Sn2HgZnS4 (Cm)

This crystal was built from Cd2HgZnS4 (Cm; itself made from CdS by substitution) by replacing Cd by Sn.

The geometry is from HSE06 (VASP, 450 eV cutoff) under symmetry constraints. Values from r2SCAN (VASP) and the machine-learned potential MACE-MPA-0 follow a separate relaxation.

Computing times, on virtual CPUs of a shared Intel Xeon server
Method | k-points | One run
HSE06 (VASP) | 4×4×3 | not given
r2SCAN (VASP) | 7×7×4 | not given
GLLB-SC (GPAW) | 7×7×4 | 6.5 min on 2 CPUs
TASK (GPAW) | 7×7×4 | 9.1 min on 4 CPUs
r2SCAN0 (VASP) | 4×4×2 | not given
MACE-MPA-0 | n/a | under 1 s on 1 CPU
One run is the wall time to compute the 8-atom cell from scratch, at fixed geometry with those k-points, plus any analysis of its bands, orbitals and charges, which differs between methods. Semilocal runs correct the energies, forces and stresses of HSE06 (VASP) for a coarse k-mesh, and a single run's time leaves them out.

The cell's proportions changed by 42% as it relaxed. Spin-orbit coupling is left out of the properties listed below, though the crystal holds Hg. The formation energy's elemental references include the S8 molecule. The HSE06 k-mesh is coarse, which can put its gap about 0.05 eV off.

Method | Band gap (eV) | Formation energy (eV/atom) | Volume per atom (Å³) | Bulk modulus (GPa)
HSE06 | 1.13 | −0.408 | 24.68 | n/a
r2SCAN | 0.71 | −0.450 | 24.62 | n/a
MACE-MPA-0 | n/a | −0.389 | 25.21 | 41

In HSE06 the gap is indirect; the conduction edge is mainly S s, Hg s and Sn p. r2SCAN0 typically makes a semiconductor's gap 0.7 eV too wide. The hybrid r2SCAN0 in the program VASP disagrees on the band gap, giving 1.84 eV. PBEsol in the program VASP disagrees on the band gap, giving 0.33 eV.

At 0 K, MACE-MPA-0 finds no imaginary vibration in a supercell of 64 atoms.

{"space_group": "Cm (No. 8)", "abc_angstrom": [15.734, 3.998, 6.998], "angles": [90, 116.25, 90], "sites": [["S", "2a", 0.5719, 0, 0.1407], ["S", "2a", 0.3179, 0, 0.5664], ["S", "2a", 0.083, 0, 0.6453], ["S", "2a", 0.81, 0, 0.0154], ["Zn", "2a", 0.2519, 0, 0.8113], ["Sn", "2a", 0.973, 0, 0.8729], ["Sn", "2a", 0.4847, 0, 0.3872], ["Hg", "2a", 0.7575, 0, 0.3108]]}